Relaxed structures: MgAg5Zn2

One point defect at a time was put into MgAg5Zn2: Zn-on-Mg antisite; Ag-on-Mg antisite; Zn vacancy. The perfect cell has 32 atoms. Its lattice was held, and the atoms relaxed.

MgAg5Zn2 (I4/mcm), relaxed in r2SCAN:
{"group": "I4/mcm", "cell": {"a": 7.01, "c": 10.912}, "sites": [["Ag", "4c", 0, 0, 0], ["Ag", "16l", 0.15, 0.35, 0.3432], ["Mg", "4a", 0, 0, 0.25], ["Zn", "8h", 0.1454, 0.3546, 0]]}

MgAg5Zn2 (I4/mcm), relaxed in PBEsol:
{"group": "I4/mcm", "cell": {"a": 6.954, "c": 10.808}, "sites": [["Ag", "4c", 0, 0, 0], ["Ag", "16l", 0.1494, 0.3506, 0.343], ["Mg", "4a", 0, 0, 0.25], ["Zn", "8h", 0.1459, 0.3541, 0]]}

A neutral Zn-on-Mg antisite in MgAg5Zn2 (I4/mcm), 32-atom cell, relaxed in r2SCAN:
{"group": "P422", "cell": {"a": 7.01, "c": 10.912}, "sites": [["Ag", "2g", 0, 0, 0.2435], ["Ag", "2h", 0.5, 0.5, 0.2493], ["Ag", "8p", 0.146, 0.344, 0.0928], ["Ag", "8p", 0.1495, 0.3482, 0.4067], ["Mg", "1b", 0, 0, 0.5], ["Mg", "1c", 0.5, 0.5, 0], ["Mg", "1d", 0.5, 0.5, 0.5], ["Zn", "1a", 0, 0, 0], ["Zn", "8p", 0.1464, 0.3581, 0.7498]]}

A neutral Zn-on-Mg antisite in MgAg5Zn2 (I4/mcm), 32-atom cell, relaxed in PBEsol:
{"group": "P422", "cell": {"a": 6.954, "c": 10.808}, "sites": [["Ag", "2g", 0, 0, 0.2436], ["Ag", "2h", 0.5, 0.5, 0.2493], ["Ag", "8p", 0.1454, 0.3445, 0.0925], ["Ag", "8p", 0.1489, 0.349, 0.4069], ["Mg", "1b", 0, 0, 0.5], ["Mg", "1c", 0.5, 0.5, 0], ["Mg", "1d", 0.5, 0.5, 0.5], ["Zn", "1a", 0, 0, 0], ["Zn", "8p", 0.1469, 0.3572, 0.75]]}

A neutral Ag-on-Mg antisite in MgAg5Zn2 (I4/mcm), 32-atom cell, relaxed in r2SCAN:
{"group": "P422", "cell": {"a": 7.01, "c": 10.912}, "sites": [["Ag", "1a", 0, 0, 0], ["Ag", "2g", 0, 0, 0.251], ["Ag", "2h", 0.5, 0.5, 0.2498], ["Ag", "8p", 0.1499, 0.3493, 0.407], ["Ag", "8p", 0.1502, 0.3505, 0.0936], ["Mg", "1b", 0, 0, 0.5], ["Mg", "1c", 0.5, 0.5, 0], ["Mg", "1d", 0.5, 0.5, 0.5], ["Zn", "8p", 0.1452, 0.3558, 0.7496]]}

A neutral Ag-on-Mg antisite in MgAg5Zn2 (I4/mcm), 32-atom cell, relaxed in PBEsol:
{"group": "P422", "cell": {"a": 6.954, "c": 10.808}, "sites": [["Ag", "1a", 0, 0, 0], ["Ag", "2g", 0, 0, 0.2509], ["Ag", "2h", 0.5, 0.5, 0.2495], ["Ag", "8p", 0.1492, 0.3503, 0.0933], ["Ag", "8p", 0.1493, 0.35, 0.4071], ["Mg", "1b", 0, 0, 0.5], ["Mg", "1c", 0.5, 0.5, 0], ["Mg", "1d", 0.5, 0.5, 0.5], ["Zn", "8p", 0.1459, 0.3551, 0.7499]]}

A neutral Zn vacancy in MgAg5Zn2 (I4/mcm), 32-atom cell, relaxed in r2SCAN:
{"group": "Amm2", "cell": {"a": 10.912, "b": 9.913, "c": 9.913}, "sites": [["Ag", "4c", 0.1463, 0, 0.6587], ["Ag", "4c", 0.1615, 0, 0.3549], ["Ag", "4c", 0.3525, 0, 0.142], ["Ag", "4c", 0.3696, 0, 0.7943], ["Ag", "4d", 0, 0.249, 0.7553], ["Ag", "4e", 0.5, 0.2379, 0.23], ["Ag", "8f", 0.1644, 0.1485, 0.0071], ["Ag", "8f", 0.3484, 0.1438, 0.5178], ["Mg", "8f", 0.2531, 0.2475, 0.2631], ["Zn", "2a", 0, 0, 0.1498], ["Zn", "2a", 0, 0, 0.8711], ["Zn", "2b", 0.5, 0, 0.3603], ["Zn", "4d", 0, 0.1497, 0.5011], ["Zn", "4e", 0.5, 0.1461, 0.9736]]}

A neutral Zn vacancy in MgAg5Zn2 (I4/mcm), 32-atom cell, relaxed in PBEsol:
{"group": "Amm2", "cell": {"a": 10.808, "b": 9.834, "c": 9.834}, "sites": [["Ag", "4c", 0.1462, 0, 0.6576], ["Ag", "4c", 0.1612, 0, 0.3561], ["Ag", "4c", 0.3526, 0, 0.1424], ["Ag", "4c", 0.3687, 0, 0.7966], ["Ag", "4d", 0, 0.2492, 0.7547], ["Ag", "4e", 0.5, 0.2387, 0.2307], ["Ag", "8f", 0.1659, 0.1472, 0.0056], ["Ag", "8f", 0.3484, 0.1431, 0.5184], ["Mg", "8f", 0.2529, 0.2468, 0.2623], ["Zn", "2a", 0, 0, 0.1497], ["Zn", "2a", 0, 0, 0.8701], ["Zn", "2b", 0.5, 0, 0.3601], ["Zn", "4d", 0, 0.152, 0.5012], ["Zn", "4e", 0.5, 0.1468, 0.9748]]}
